Relaxed structures: C8H24Al2N2

In C8H24Al2N2, every Al atom was replaced by Ga or In. Each began in the structure of C8H24Al2N2, and the atoms and the lattice relaxed within its symmetry.

C8H24Al2N2 (P21/c), relaxed in HSE06+D3 (VASP) (doubtful: two programs disagree under rVV10):
{"group": "P2_1/c", "cell": {"a": 7.124, "b": 12.805, "c": 6.966, "beta": 93.02}, "sites": [["Al", "4e", 0.3825, 0.062, 0.8865], ["C", "4e", 0.1593, 0.1265, 0.2907], ["C", "4e", 0.2223, 0.5895, 0.6384], ["C", "4e", 0.2285, 0.6537, 0.8215], ["C", "4e", 0.3476, 0.0715, 0.2935], ["H", "4e", 0.0433, 0.0729, 0.3118], ["H", "4e", 0.0815, 0.5564, 0.6128], ["H", "4e", 0.1262, 0.7169, 0.8063], ["H", "4e", 0.1315, 0.1677, 0.1547], ["H", "4e", 0.161, 0.1844, 0.4055], ["H", "4e", 0.1938, 0.6076, 0.9464], ["H", "4e", 0.2357, 0.0124, 0.7322], ["H", "4e", 0.2454, 0.6405, 0.5162], ["H", "4e", 0.3671, 0.6886, 0.8509], ["H", "4e", 0.3732, 0.0332, 0.4327], ["H", "4e", 0.3954, 0.1849, 0.914], ["H", "4e", 0.4593, 0.1294, 0.2817], ["N", "4e", 0.3652, 0.5054, 0.6364]]}

C8H24Al2N2 (P21/c), relaxed in rVV10 (our DFT code) (doubtful: two programs disagree under rVV10):
{"group": "P2_1/c", "cell": {"a": 7.136, "b": 12.702, "c": 6.944, "beta": 93.44}, "sites": [["Al", "4e", 0.3804, 0.0634, 0.8834], ["C", "4e", 0.1557, 0.1282, 0.2933], ["C", "4e", 0.2197, 0.591, 0.6396], ["C", "4e", 0.2273, 0.656, 0.8252], ["C", "4e", 0.3462, 0.0734, 0.2972], ["H", "4e", 0.0401, 0.0731, 0.3136], ["H", "4e", 0.0784, 0.5569, 0.6139], ["H", "4e", 0.1234, 0.7197, 0.8105], ["H", "4e", 0.1269, 0.1699, 0.1556], ["H", "4e", 0.1566, 0.1869, 0.4093], ["H", "4e", 0.1947, 0.6087, 0.9513], ["H", "4e", 0.2317, 0.0128, 0.7283], ["H", "4e", 0.2421, 0.6427, 0.5162], ["H", "4e", 0.3666, 0.6919, 0.8539], ["H", "4e", 0.3729, 0.0345, 0.4376], ["H", "4e", 0.3958, 0.1878, 0.9115], ["H", "4e", 0.4574, 0.1326, 0.2849], ["N", "4e", 0.3647, 0.5052, 0.6374]]}

C8H24Al2N2 (P21/c), relaxed in r2SCAN+D3(BJ) (our DFT code) (doubtful: two programs disagree under rVV10):
{"group": "P2_1/c", "cell": {"a": 7.141, "b": 12.771, "c": 6.957, "beta": 93.52}, "sites": [["Al", "4e", 0.3824, 0.0627, 0.8856], ["C", "4e", 0.1591, 0.1256, 0.2914], ["C", "4e", 0.2218, 0.5894, 0.6369], ["C", "4e", 0.2277, 0.6531, 0.8216], ["C", "4e", 0.3486, 0.0719, 0.2944], ["H", "4e", 0.0453, 0.0708, 0.3126], ["H", "4e", 0.0819, 0.5556, 0.6097], ["H", "4e", 0.1252, 0.7163, 0.8063], ["H", "4e", 0.1293, 0.1664, 0.1547], ["H", "4e", 0.1601, 0.1837, 0.4061], ["H", "4e", 0.1934, 0.606, 0.9454], ["H", "4e", 0.2344, 0.0133, 0.7306], ["H", "4e", 0.2448, 0.641, 0.5153], ["H", "4e", 0.366, 0.6881, 0.8522], ["H", "4e", 0.376, 0.0332, 0.4334], ["H", "4e", 0.3973, 0.186, 0.9139], ["H", "4e", 0.4586, 0.1306, 0.282], ["N", "4e", 0.3661, 0.5052, 0.6357]]}

C8H24Al2N2 (P21/c), relaxed in vdW-DF3-opt1 (Quantum ESPRESSO):
{"group": "P2_1/c", "cell": {"a": 7.095, "b": 12.647, "c": 6.872, "beta": 94.15}, "sites": [["Al", "4e", 0.3809, 0.0645, 0.8829], ["C", "4e", 0.1567, 0.1278, 0.2913], ["C", "4e", 0.2196, 0.59, 0.6367], ["C", "4e", 0.2268, 0.6545, 0.824], ["C", "4e", 0.3479, 0.0733, 0.2979], ["H", "4e", 0.0404, 0.0718, 0.3103], ["H", "4e", 0.077, 0.5553, 0.6083], ["H", "4e", 0.1221, 0.7188, 0.8083], ["H", "4e", 0.1277, 0.1695, 0.1511], ["H", "4e", 0.1568, 0.187, 0.4087], ["H", "4e", 0.1937, 0.6065, 0.9508], ["H", "4e", 0.2278, 0.0147, 0.7246], ["H", "4e", 0.2423, 0.6422, 0.512], ["H", "4e", 0.3677, 0.6905, 0.8554], ["H", "4e", 0.3748, 0.0339, 0.4406], ["H", "4e", 0.4004, 0.1899, 0.9142], ["H", "4e", 0.4603, 0.133, 0.287], ["N", "4e", 0.3654, 0.5048, 0.6373]]}

C8H24Al2N2 (P21/c), relaxed in r2SCAN+D4 (our DFT code):
{"group": "P2_1/c", "cell": {"a": 7.172, "b": 12.826, "c": 6.991, "beta": 93.36}, "sites": [["Al", "4e", 0.383, 0.0624, 0.8861], ["C", "4e", 0.1599, 0.125, 0.2904], ["C", "4e", 0.2226, 0.5892, 0.6361], ["C", "4e", 0.2275, 0.6524, 0.82], ["C", "4e", 0.3485, 0.0714, 0.2932], ["H", "4e", 0.0465, 0.0704, 0.3117], ["H", "4e", 0.0833, 0.5555, 0.6087], ["H", "4e", 0.1256, 0.7155, 0.8046], ["H", "4e", 0.1305, 0.1657, 0.1545], ["H", "4e", 0.161, 0.1829, 0.4047], ["H", "4e", 0.1928, 0.6055, 0.943], ["H", "4e", 0.2363, 0.0131, 0.7316], ["H", "4e", 0.2459, 0.6406, 0.5152], ["H", "4e", 0.3652, 0.6873, 0.8509], ["H", "4e", 0.3758, 0.0328, 0.4314], ["H", "4e", 0.3971, 0.1852, 0.9139], ["H", "4e", 0.4581, 0.1299, 0.2808], ["N", "4e", 0.3663, 0.5053, 0.635]]}

C8H24Al2N2 (P21/c), relaxed in LDA (SIESTA):
{"group": "P2_1/c", "cell": {"a": 6.85, "b": 12.29, "c": 6.6, "beta": 95.19}, "sites": [["Al", "4e", 0.3763, 0.0658, 0.8785], ["C", "4e", 0.1507, 0.1348, 0.287], ["C", "4e", 0.2155, 0.5901, 0.6425], ["C", "4e", 0.2285, 0.6566, 0.8375], ["C", "4e", 0.3477, 0.0776, 0.3049], ["H", "4e", 0.0246, 0.0772, 0.3024], ["H", "4e", 0.0638, 0.5534, 0.615], ["H", "4e", 0.1123, 0.7217, 0.8247], ["H", "4e", 0.1265, 0.1772, 0.1347], ["H", "4e", 0.1489, 0.1989, 0.4086], ["H", "4e", 0.2043, 0.6051, 0.9745], ["H", "4e", 0.2104, 0.0142, 0.7165], ["H", "4e", 0.2346, 0.6453, 0.5091], ["H", "4e", 0.3711, 0.0374, 0.4594], ["H", "4e", 0.3764, 0.6975, 0.8654], ["H", "4e", 0.4026, 0.1951, 0.9101], ["H", "4e", 0.468, 0.14, 0.2974], ["N", "4e", 0.3661, 0.5035, 0.642]]}

C8H24Ga2N2 (P21/c), relaxed in HSE06+D3 (VASP):
{"group": "P2_1/c", "cell": {"a": 7.17, "b": 12.805, "c": 7.004, "beta": 93.79}, "sites": [["C", "4e", 0.1601, 0.1261, 0.29], ["C", "4e", 0.2224, 0.5892, 0.6371], ["C", "4e", 0.2278, 0.6537, 0.8191], ["C", "4e", 0.3473, 0.071, 0.2925], ["Ga", "4e", 0.3771, 0.0635, 0.88], ["H", "4e", 0.0451, 0.0724, 0.3112], ["H", "4e", 0.0821, 0.5564, 0.6094], ["H", "4e", 0.1279, 0.7178, 0.8009], ["H", "4e", 0.13, 0.1671, 0.1546], ["H", "4e", 0.1629, 0.1839, 0.4044], ["H", "4e", 0.1903, 0.6081, 0.9425], ["H", "4e", 0.2378, 0.0098, 0.731], ["H", "4e", 0.2458, 0.6402, 0.516], ["H", "4e", 0.3662, 0.6875, 0.8522], ["H", "4e", 0.3745, 0.0328, 0.4312], ["H", "4e", 0.3926, 0.1836, 0.9088], ["H", "4e", 0.4582, 0.1288, 0.2811], ["N", "4e", 0.3635, 0.5054, 0.637]]}

C8H24Ga2N2 (P21/c), relaxed in rVV10 (our DFT code):
{"group": "P2_1/c", "cell": {"a": 7.155, "b": 12.693, "c": 6.951, "beta": 94.69}, "sites": [["C", "4e", 0.1558, 0.1283, 0.2907], ["C", "4e", 0.2198, 0.591, 0.6381], ["C", "4e", 0.2284, 0.6564, 0.8234], ["C", "4e", 0.3461, 0.0734, 0.2965], ["Ga", "4e", 0.3728, 0.0653, 0.8747], ["H", "4e", 0.0408, 0.073, 0.3101], ["H", "4e", 0.078, 0.5576, 0.6098], ["H", "4e", 0.125, 0.1698, 0.1526], ["H", "4e", 0.1264, 0.7211, 0.8057], ["H", "4e", 0.1574, 0.1871, 0.4067], ["H", "4e", 0.1942, 0.6097, 0.9488], ["H", "4e", 0.23, 0.0098, 0.7237], ["H", "4e", 0.2425, 0.6424, 0.5151], ["H", "4e", 0.3685, 0.6912, 0.8557], ["H", "4e", 0.3745, 0.0349, 0.4377], ["H", "4e", 0.3918, 0.1873, 0.9052], ["H", "4e", 0.457, 0.1325, 0.2847], ["N", "4e", 0.3627, 0.5051, 0.6387]]}

C8H24Ga2N2 (P21/c), relaxed in r2SCAN+D3(BJ) (our DFT code):
{"group": "P2_1/c", "cell": {"a": 7.16, "b": 12.758, "c": 6.97, "beta": 94.26}, "sites": [["C", "4e", 0.1593, 0.1254, 0.2904], ["C", "4e", 0.2217, 0.5893, 0.6355], ["C", "4e", 0.2272, 0.6531, 0.8198], ["C", "4e", 0.3484, 0.0716, 0.2938], ["Ga", "4e", 0.3766, 0.0643, 0.8789], ["H", "4e", 0.0462, 0.0705, 0.3118], ["H", "4e", 0.0817, 0.5559, 0.6061], ["H", "4e", 0.1268, 0.7174, 0.8022], ["H", "4e", 0.1276, 0.1659, 0.1537], ["H", "4e", 0.1612, 0.1837, 0.4049], ["H", "4e", 0.1905, 0.6065, 0.9426], ["H", "4e", 0.2361, 0.0108, 0.7295], ["H", "4e", 0.2454, 0.6408, 0.5146], ["H", "4e", 0.366, 0.6869, 0.8539], ["H", "4e", 0.3773, 0.033, 0.4329], ["H", "4e", 0.3941, 0.1843, 0.9091], ["H", "4e", 0.4582, 0.1301, 0.2815], ["N", "4e", 0.3644, 0.5053, 0.6364]]}

C8H24Ga2N2 (P21/c), relaxed in vdW-DF3-opt1 (Quantum ESPRESSO):
{"group": "P2_1/c", "cell": {"a": 7.097, "b": 12.629, "c": 6.891, "beta": 94.6}, "sites": [["C", "4e", 0.1568, 0.1279, 0.2919], ["C", "4e", 0.2197, 0.59, 0.6379], ["C", "4e", 0.2282, 0.6546, 0.825], ["C", "4e", 0.3483, 0.0734, 0.2973], ["Ga", "4e", 0.3746, 0.0654, 0.8767], ["H", "4e", 0.0414, 0.0717, 0.3124], ["H", "4e", 0.0765, 0.5558, 0.609], ["H", "4e", 0.1249, 0.7198, 0.8087], ["H", "4e", 0.1252, 0.1691, 0.1517], ["H", "4e", 0.158, 0.1874, 0.4087], ["H", "4e", 0.1942, 0.6068, 0.9513], ["H", "4e", 0.2303, 0.011, 0.7256], ["H", "4e", 0.2424, 0.6423, 0.5137], ["H", "4e", 0.3699, 0.6896, 0.8575], ["H", "4e", 0.3776, 0.0344, 0.44], ["H", "4e", 0.3956, 0.187, 0.9085], ["H", "4e", 0.4604, 0.1331, 0.2848], ["N", "4e", 0.3639, 0.5048, 0.6384]]}

C8H24Ga2N2 (P21/c), relaxed in r2SCAN+D4 (our DFT code):
{"group": "P2_1/c", "cell": {"a": 7.183, "b": 12.793, "c": 6.993, "beta": 94.0}, "sites": [["C", "4e", 0.1597, 0.1251, 0.2902], ["C", "4e", 0.2221, 0.5892, 0.6355], ["C", "4e", 0.2271, 0.653, 0.819], ["C", "4e", 0.348, 0.0712, 0.2932], ["Ga", "4e", 0.3772, 0.0641, 0.8795], ["H", "4e", 0.0466, 0.0704, 0.3113], ["H", "4e", 0.0826, 0.5558, 0.6064], ["H", "4e", 0.1268, 0.7169, 0.8017], ["H", "4e", 0.1288, 0.1656, 0.1541], ["H", "4e", 0.1614, 0.1831, 0.4045], ["H", "4e", 0.1906, 0.6065, 0.9417], ["H", "4e", 0.2378, 0.0106, 0.7307], ["H", "4e", 0.246, 0.6405, 0.5148], ["H", "4e", 0.3653, 0.6869, 0.8524], ["H", "4e", 0.3764, 0.0326, 0.4318], ["H", "4e", 0.3939, 0.1838, 0.9094], ["H", "4e", 0.4577, 0.1295, 0.281], ["N", "4e", 0.3644, 0.5054, 0.6362]]}

C8H24In2N2 (P21/c), relaxed in HSE06+D3 (VASP) (doubtful: two programs disagree under rVV10):
{"group": "P2_1/c", "cell": {"a": 7.372, "b": 12.988, "c": 7.256, "beta": 94.06}, "sites": [["C", "4e", 0.1578, 0.1185, 0.2943], ["C", "4e", 0.2134, 0.6572, 0.8021], ["C", "4e", 0.2146, 0.5901, 0.6307], ["C", "4e", 0.3383, 0.0622, 0.2955], ["H", "4e", 0.0434, 0.0661, 0.3061], ["H", "4e", 0.0789, 0.5563, 0.6031], ["H", "4e", 0.1156, 0.7197, 0.7778], ["H", "4e", 0.1325, 0.1636, 0.1677], ["H", "4e", 0.1598, 0.1717, 0.4107], ["H", "4e", 0.1744, 0.6143, 0.9224], ["H", "4e", 0.2205, 0.02, 0.7116], ["H", "4e", 0.2371, 0.6385, 0.5112], ["H", "4e", 0.3468, 0.6918, 0.8367], ["H", "4e", 0.3609, 0.0211, 0.4269], ["H", "4e", 0.4033, 0.2039, 0.9313], ["H", "4e", 0.448, 0.1188, 0.2926], ["In", "4e", 0.3696, 0.0763, 0.8747], ["N", "4e", 0.3543, 0.5089, 0.6396]]}

C8H24In2N2 (P21/c), relaxed in rVV10 (our DFT code) (doubtful: two programs disagree under rVV10):
{"group": "P2_1/c", "cell": {"a": 7.344, "b": 12.852, "c": 7.214, "beta": 94.65}, "sites": [["C", "4e", 0.1549, 0.1216, 0.2974], ["C", "4e", 0.2113, 0.5918, 0.6342], ["C", "4e", 0.2129, 0.6593, 0.8092], ["C", "4e", 0.338, 0.0648, 0.3006], ["H", "4e", 0.0399, 0.068, 0.309], ["H", "4e", 0.0739, 0.5575, 0.606], ["H", "4e", 0.1138, 0.723, 0.7862], ["H", "4e", 0.1289, 0.1668, 0.1681], ["H", "4e", 0.1566, 0.1764, 0.4144], ["H", "4e", 0.1756, 0.615, 0.9307], ["H", "4e", 0.2105, 0.0224, 0.706], ["H", "4e", 0.2341, 0.6413, 0.5137], ["H", "4e", 0.3485, 0.6943, 0.8438], ["H", "4e", 0.3617, 0.0232, 0.434], ["H", "4e", 0.4085, 0.2085, 0.9339], ["H", "4e", 0.4488, 0.1223, 0.2965], ["In", "4e", 0.3656, 0.0792, 0.8712], ["N", "4e", 0.3531, 0.5086, 0.6426]]}

C8H24In2N2 (P21/c), relaxed in r2SCAN+D3(BJ) (our DFT code) (doubtful: two programs disagree under rVV10):
{"group": "P2_1/c", "cell": {"a": 7.353, "b": 12.952, "c": 7.222, "beta": 94.35}, "sites": [["C", "4e", 0.1576, 0.1188, 0.295], ["C", "4e", 0.2141, 0.6564, 0.8053], ["C", "4e", 0.2141, 0.59, 0.6314], ["C", "4e", 0.3397, 0.0633, 0.2969], ["H", "4e", 0.0446, 0.0655, 0.3086], ["H", "4e", 0.0781, 0.5561, 0.6031], ["H", "4e", 0.116, 0.7192, 0.7822], ["H", "4e", 0.1305, 0.1625, 0.1662], ["H", "4e", 0.1592, 0.1732, 0.4102], ["H", "4e", 0.176, 0.6125, 0.9253], ["H", "4e", 0.2177, 0.0202, 0.7096], ["H", "4e", 0.2371, 0.639, 0.5123], ["H", "4e", 0.3483, 0.6907, 0.84], ["H", "4e", 0.3637, 0.0223, 0.429], ["H", "4e", 0.4054, 0.2048, 0.9313], ["H", "4e", 0.4491, 0.1203, 0.2925], ["In", "4e", 0.3683, 0.077, 0.8733], ["N", "4e", 0.355, 0.5085, 0.6399]]}

C8H24In2N2 (P21/c), relaxed in vdW-DF3-opt1 (Quantum ESPRESSO):
{"group": "P2_1/c", "cell": {"a": 7.289, "b": 12.789, "c": 7.148, "beta": 95.0}, "sites": [["C", "4e", 0.156, 0.1207, 0.2959], ["C", "4e", 0.2119, 0.5914, 0.6306], ["C", "4e", 0.213, 0.6588, 0.8067], ["C", "4e", 0.3398, 0.0638, 0.3008], ["H", "4e", 0.0397, 0.0665, 0.305], ["H", "4e", 0.073, 0.5566, 0.6008], ["H", "4e", 0.1145, 0.7238, 0.7821], ["H", "4e", 0.1309, 0.1667, 0.1652], ["H", "4e", 0.1565, 0.1754, 0.4149], ["H", "4e", 0.1729, 0.6142, 0.9287], ["H", "4e", 0.2101, 0.0234, 0.7058], ["H", "4e", 0.235, 0.6413, 0.5088], ["H", "4e", 0.3507, 0.6929, 0.844], ["H", "4e", 0.3627, 0.021, 0.4353], ["H", "4e", 0.4101, 0.2083, 0.9358], ["H", "4e", 0.4524, 0.1216, 0.2991], ["In", "4e", 0.3666, 0.0794, 0.8723], ["N", "4e", 0.3545, 0.5086, 0.6411]]}

C8H24In2N2 (P21/c), relaxed in r2SCAN+D4 (our DFT code):
{"group": "P2_1/c", "cell": {"a": 7.392, "b": 12.991, "c": 7.27, "beta": 94.07}, "sites": [["C", "4e", 0.1585, 0.1176, 0.2943], ["C", "4e", 0.2129, 0.6567, 0.8011], ["C", "4e", 0.2147, 0.5901, 0.6291], ["C", "4e", 0.3394, 0.062, 0.2957], ["H", "4e", 0.0457, 0.0646, 0.3072], ["H", "4e", 0.0797, 0.556, 0.6006], ["H", "4e", 0.1159, 0.7195, 0.777], ["H", "4e", 0.1325, 0.1617, 0.1669], ["H", "4e", 0.16, 0.1715, 0.4093], ["H", "4e", 0.1733, 0.6133, 0.9204], ["H", "4e", 0.2203, 0.022, 0.7115], ["H", "4e", 0.2384, 0.6387, 0.5104], ["H", "4e", 0.3463, 0.6907, 0.8364], ["H", "4e", 0.3625, 0.0205, 0.4264], ["H", "4e", 0.4058, 0.2048, 0.9343], ["H", "4e", 0.4486, 0.1187, 0.2921], ["In", "4e", 0.3698, 0.0775, 0.8751], ["N", "4e", 0.3551, 0.509, 0.6387]]}

C8H24In2N2 (P21/c), relaxed in LDA (SIESTA):
{"group": "P2_1/c", "cell": {"a": 7.055, "b": 12.508, "c": 6.878, "beta": 97.06}, "sites": [["C", "4e", 0.1498, 0.1285, 0.2886], ["C", "4e", 0.2099, 0.5897, 0.6398], ["C", "4e", 0.2185, 0.6535, 0.8291], ["C", "4e", 0.3422, 0.0728, 0.3019], ["H", "4e", 0.0289, 0.0709, 0.3021], ["H", "4e", 0.0615, 0.5543, 0.605], ["H", "4e", 0.1101, 0.7202, 0.8117], ["H", "4e", 0.1186, 0.1721, 0.144], ["H", "4e", 0.1505, 0.1897, 0.4091], ["H", "4e", 0.1866, 0.6024, 0.9564], ["H", "4e", 0.193, 0.0146, 0.691], ["H", "4e", 0.2299, 0.6452, 0.5143], ["H", "4e", 0.3644, 0.6908, 0.8687], ["H", "4e", 0.3716, 0.0328, 0.4502], ["H", "4e", 0.4061, 0.2097, 0.9141], ["H", "4e", 0.4583, 0.1346, 0.2958], ["In", "4e", 0.3589, 0.0767, 0.86], ["N", "4e", 0.3558, 0.5052, 0.644]]}

C8H24In2N2 (P21/c), held on the lattice of C8H24Al2N2, relaxed in HSE06+D3 (VASP):
{"group": "P2_1/c", "cell": {"a": 7.137, "b": 12.811, "c": 6.964, "beta": 93.27}, "sites": [["C", "4e", 0.153, 0.12, 0.3086], ["C", "4e", 0.2086, 0.5922, 0.6355], ["C", "4e", 0.2126, 0.6649, 0.8077], ["C", "4e", 0.3363, 0.0602, 0.3115], ["H", "4e", 0.0322, 0.0683, 0.3155], ["H", "4e", 0.0684, 0.5577, 0.6156], ["H", "4e", 0.1085, 0.7264, 0.7832], ["H", "4e", 0.1344, 0.1674, 0.1782], ["H", "4e", 0.1524, 0.1727, 0.4314], ["H", "4e", 0.1803, 0.6244, 0.9396], ["H", "4e", 0.2069, 0.0262, 0.7133], ["H", "4e", 0.229, 0.6378, 0.5057], ["H", "4e", 0.3499, 0.7022, 0.8315], ["H", "4e", 0.3529, 0.0169, 0.4465], ["H", "4e", 0.4063, 0.2084, 0.9416], ["H", "4e", 0.453, 0.1157, 0.3124], ["In", "4e", 0.3665, 0.0805, 0.8773], ["N", "4e", 0.3528, 0.5102, 0.647]]}

C8H24In2N2 (P21/c), held on the lattice of C8H24Al2N2, relaxed in rVV10 (our DFT code):
{"group": "P2_1/c", "cell": {"a": 7.136, "b": 12.701, "c": 6.945, "beta": 93.42}, "sites": [["C", "4e", 0.1507, 0.1229, 0.3121], ["C", "4e", 0.207, 0.5938, 0.6402], ["C", "4e", 0.2126, 0.6661, 0.8166], ["C", "4e", 0.3362, 0.0629, 0.316], ["H", "4e", 0.0297, 0.0699, 0.3192], ["H", "4e", 0.0656, 0.5591, 0.6189], ["H", "4e", 0.109, 0.7294, 0.7939], ["H", "4e", 0.1314, 0.1702, 0.1794], ["H", "4e", 0.1494, 0.1771, 0.4351], ["H", "4e", 0.1796, 0.6237, 0.9483], ["H", "4e", 0.1984, 0.0273, 0.7109], ["H", "4e", 0.2289, 0.6409, 0.5105], ["H", "4e", 0.3517, 0.7028, 0.842], ["H", "4e", 0.354, 0.0192, 0.4527], ["H", "4e", 0.4115, 0.2124, 0.9434], ["H", "4e", 0.4531, 0.1195, 0.3149], ["In", "4e", 0.3627, 0.0831, 0.8743], ["N", "4e", 0.3523, 0.5097, 0.6501]]}

C8H24In2N2 (P21/c), held on the lattice of C8H24Al2N2, relaxed in r2SCAN+D3(BJ) (our DFT code):
{"group": "P2_1/c", "cell": {"a": 7.155, "b": 12.762, "c": 6.95, "beta": 93.68}, "sites": [["C", "4e", 0.154, 0.1205, 0.3067], ["C", "4e", 0.2056, 0.6624, 0.8065], ["C", "4e", 0.2073, 0.5915, 0.6311], ["C", "4e", 0.3372, 0.0603, 0.312], ["H", "4e", 0.0336, 0.0685, 0.3118], ["H", "4e", 0.0685, 0.556, 0.605], ["H", "4e", 0.1049, 0.7256, 0.7789], ["H", "4e", 0.1365, 0.1677, 0.1753], ["H", "4e", 0.1527, 0.1736, 0.4293], ["H", "4e", 0.1656, 0.6203, 0.934], ["H", "4e", 0.2038, 0.0323, 0.7121], ["H", "4e", 0.2311, 0.6386, 0.5037], ["H", "4e", 0.3431, 0.6978, 0.8396], ["H", "4e", 0.3528, 0.016, 0.4466], ["H", "4e", 0.4158, 0.2105, 0.947], ["H", "4e", 0.454, 0.1158, 0.3143], ["In", "4e", 0.3679, 0.0834, 0.8771], ["N", "4e", 0.3536, 0.5099, 0.6456]]}

C8H24In2N2 (P21/c), held on the lattice of C8H24Al2N2, relaxed in vdW-DF3-opt1 (Quantum ESPRESSO):
{"group": "P2_1/c", "cell": {"a": 7.082, "b": 12.655, "c": 6.878, "beta": 94.03}, "sites": [["C", "4e", 0.1518, 0.1224, 0.3085], ["C", "4e", 0.2062, 0.5928, 0.6335], ["C", "4e", 0.2092, 0.6649, 0.8108], ["C", "4e", 0.3373, 0.0615, 0.3159], ["H", "4e", 0.0286, 0.0693, 0.3113], ["H", "4e", 0.0638, 0.557, 0.6089], ["H", "4e", 0.1059, 0.7292, 0.7845], ["H", "4e", 0.1352, 0.1708, 0.1746], ["H", "4e", 0.1493, 0.1761, 0.4341], ["H", "4e", 0.172, 0.6224, 0.9427], ["H", "4e", 0.1969, 0.0314, 0.7092], ["H", "4e", 0.2291, 0.6401, 0.5024], ["H", "4e", 0.3503, 0.701, 0.8412], ["H", "4e", 0.3528, 0.0164, 0.4534], ["H", "4e", 0.4158, 0.2125, 0.9467], ["H", "4e", 0.4569, 0.1179, 0.319], ["In", "4e", 0.3648, 0.084, 0.8753], ["N", "4e", 0.3534, 0.5097, 0.6478]]}

C8H24In2N2 (P21/c), held on the lattice of C8H24Al2N2, relaxed in r2SCAN+D4 (our DFT code):
{"group": "P2_1/c", "cell": {"a": 7.171, "b": 12.811, "c": 6.985, "beta": 93.42}, "sites": [["C", "4e", 0.1538, 0.1191, 0.3071], ["C", "4e", 0.2057, 0.6626, 0.8046], ["C", "4e", 0.2075, 0.5916, 0.6305], ["C", "4e", 0.3367, 0.0594, 0.3109], ["H", "4e", 0.0339, 0.0671, 0.3136], ["H", "4e", 0.0689, 0.5563, 0.6052], ["H", "4e", 0.1051, 0.7255, 0.7773], ["H", "4e", 0.1354, 0.1661, 0.1764], ["H", "4e", 0.1529, 0.1721, 0.4291], ["H", "4e", 0.166, 0.6209, 0.9321], ["H", "4e", 0.2066, 0.0315, 0.7126], ["H", "4e", 0.2313, 0.6384, 0.5033], ["H", "4e", 0.3429, 0.6981, 0.8366], ["H", "4e", 0.3528, 0.0151, 0.4446], ["H", "4e", 0.4133, 0.2099, 0.9469], ["H", "4e", 0.453, 0.1149, 0.3128], ["In", "4e", 0.3682, 0.0829, 0.8779], ["N", "4e", 0.3533, 0.5102, 0.6448]]}
